Relaxed structures: LiCl

In LiCl, one Li atom in 27 was replaced by Zn, Cd or Pb. All runs used one cell of 54 atoms, in which the atoms and the lattice relaxed.

LiCl (F-43m), relaxed in r2SCAN+rVV10:
{"group": "F-43m", "cell": {"a": 5.434}, "sites": [["Cl", "4d", 0.25, 0.25, 0.75], ["Li", "4a", 0, 0, 0]]}

Zn substituting for Li in LiCl (F-43m), 1 in 27, spin-polarized, relaxed in r2SCAN:
{"group": "F-43m", "cell": {"a": 16.486}, "sites": [["Cl", "4d", 0.25, 0.25, 0.75], ["Cl", "16e", 0.0833, 0.0833, 0.4167], ["Cl", "16e", 0.0914, 0.0914, 0.0914], ["Cl", "24g", 0.0835, 0.25, 0.25], ["Cl", "48h", 0.0835, 0.0835, 0.7498], ["Li", "16e", 0.1667, 0.1667, 0.6667], ["Li", "16e", 0.1667, 0.1667, 0.3333], ["Li", "24f", 0, 0, 0.3333], ["Li", "48h", 0.0008, 0.1687, 0.8313], ["Zn", "4a", 0, 0, 0]]}

Zn substituting for Li in LiCl (F-43m), 1 in 27, spin-polarized, relaxed in PBEsol:
{"group": "F-43m", "cell": {"a": 16.403}, "sites": [["Cl", "4d", 0.25, 0.25, 0.75], ["Cl", "16e", 0.0833, 0.0833, 0.4167], ["Cl", "16e", 0.0909, 0.0909, 0.0909], ["Cl", "24g", 0.0835, 0.25, 0.25], ["Cl", "48h", 0.0835, 0.0835, 0.7497], ["Li", "16e", 0.1667, 0.1667, 0.6667], ["Li", "16e", 0.1667, 0.1667, 0.3333], ["Li", "24f", 0, 0, 0.3334], ["Li", "48h", 0.001, 0.1686, 0.8314], ["Zn", "4a", 0, 0, 0]]}

Zn substituting for Li in LiCl (F-43m), 1 in 27, spin-polarized, relaxed in r2SCAN+rVV10:
{"group": "F-43m", "cell": {"a": 16.384}, "sites": [["Cl", "4d", 0.25, 0.25, 0.75], ["Cl", "16e", 0.0833, 0.0833, 0.4167], ["Cl", "16e", 0.0915, 0.0915, 0.0915], ["Cl", "24g", 0.0835, 0.25, 0.25], ["Cl", "48h", 0.0835, 0.0835, 0.7498], ["Li", "16e", 0.1667, 0.1667, 0.6667], ["Li", "16e", 0.1668, 0.1668, 0.3332], ["Li", "24f", 0, 0, 0.3334], ["Li", "48h", 0.0009, 0.1687, 0.8313], ["Zn", "4a", 0, 0, 0]]}

Cd substituting for Li in LiCl (F-43m), 1 in 27, spin-polarized, relaxed in r2SCAN:
{"group": "F-43m", "cell": {"a": 16.537}, "sites": [["Cd", "4a", 0, 0, 0], ["Cl", "4d", 0.25, 0.25, 0.75], ["Cl", "16e", 0.0833, 0.0833, 0.4167], ["Cl", "16e", 0.0961, 0.0961, 0.0961], ["Cl", "24g", 0.0836, 0.25, 0.25], ["Cl", "48h", 0.0836, 0.0836, 0.7499], ["Li", "16e", 0.1666, 0.1666, 0.6666], ["Li", "16e", 0.1668, 0.1668, 0.3332], ["Li", "24f", 0, 0, 0.3333], ["Li", "48h", 0.0009, 0.1696, 0.8304]]}

Cd substituting for Li in LiCl (F-43m), 1 in 27, spin-polarized, relaxed in PBEsol:
{"group": "F-43m", "cell": {"a": 16.45}, "sites": [["Cd", "4a", 0, 0, 0], ["Cl", "4d", 0.25, 0.25, 0.75], ["Cl", "16e", 0.0833, 0.0833, 0.4167], ["Cl", "16e", 0.0956, 0.0956, 0.0956], ["Cl", "24g", 0.0836, 0.25, 0.25], ["Cl", "48h", 0.0836, 0.0836, 0.7497], ["Li", "16e", 0.1667, 0.1667, 0.6667], ["Li", "16e", 0.1668, 0.1668, 0.3332], ["Li", "24f", 0, 0, 0.3334], ["Li", "48h", 0.0013, 0.1695, 0.8305]]}

Cd substituting for Li in LiCl (F-43m), 1 in 27, spin-polarized, relaxed in r2SCAN+rVV10:
{"group": "F-43m", "cell": {"a": 16.433}, "sites": [["Cd", "4a", 0, 0, 0], ["Cl", "4d", 0.25, 0.25, 0.75], ["Cl", "16e", 0.0833, 0.0833, 0.4167], ["Cl", "16e", 0.0962, 0.0962, 0.0962], ["Cl", "24g", 0.0836, 0.25, 0.25], ["Cl", "48h", 0.0835, 0.0835, 0.7499], ["Li", "16e", 0.1666, 0.1666, 0.6666], ["Li", "16e", 0.1668, 0.1668, 0.3332], ["Li", "24f", 0, 0, 0.3334], ["Li", "48h", 0.0011, 0.1696, 0.8304]]}

Pb substituting for Li in LiCl (F-43m), 1 in 27, spin-polarized, relaxed in r2SCAN:
{"group": "F-43m", "cell": {"a": 16.597}, "sites": [["Cl", "4d", 0.25, 0.25, 0.75], ["Cl", "16e", 0.0833, 0.0833, 0.4167], ["Cl", "16e", 0.1012, 0.1012, 0.1012], ["Cl", "24g", 0.0835, 0.25, 0.25], ["Cl", "48h", 0.0835, 0.0835, 0.7499], ["Li", "16e", 0.1666, 0.1666, 0.6666], ["Li", "16e", 0.1669, 0.1669, 0.3331], ["Li", "24f", 0, 0, 0.3335], ["Li", "48h", 0.0012, 0.1704, 0.8296], ["Pb", "4a", 0, 0, 0]]}

Pb substituting for Li in LiCl (F-43m), 1 in 27, spin-polarized, relaxed in PBEsol:
{"group": "F-43m", "cell": {"a": 16.503}, "sites": [["Cl", "4d", 0.25, 0.25, 0.75], ["Cl", "16e", 0.0833, 0.0833, 0.4167], ["Cl", "16e", 0.1008, 0.1008, 0.1008], ["Cl", "24g", 0.0835, 0.25, 0.25], ["Cl", "48h", 0.0836, 0.0836, 0.7497], ["Li", "16e", 0.1666, 0.1666, 0.6666], ["Li", "16e", 0.1669, 0.1669, 0.3331], ["Li", "24f", 0, 0, 0.3336], ["Li", "48h", 0.0016, 0.1703, 0.8297], ["Pb", "4a", 0, 0, 0]]}

Pb substituting for Li in LiCl (F-43m), 1 in 27, spin-polarized, relaxed in r2SCAN+rVV10:
{"group": "F-43m", "cell": {"a": 16.491}, "sites": [["Cl", "4d", 0.25, 0.25, 0.75], ["Cl", "16e", 0.0833, 0.0833, 0.4167], ["Cl", "16e", 0.1014, 0.1014, 0.1014], ["Cl", "24g", 0.0835, 0.25, 0.25], ["Cl", "48h", 0.0835, 0.0835, 0.7499], ["Li", "16e", 0.1666, 0.1666, 0.6666], ["Li", "16e", 0.1669, 0.1669, 0.3331], ["Li", "24f", 0, 0, 0.3335], ["Li", "48h", 0.0014, 0.1703, 0.8297], ["Pb", "4a", 0, 0, 0]]}
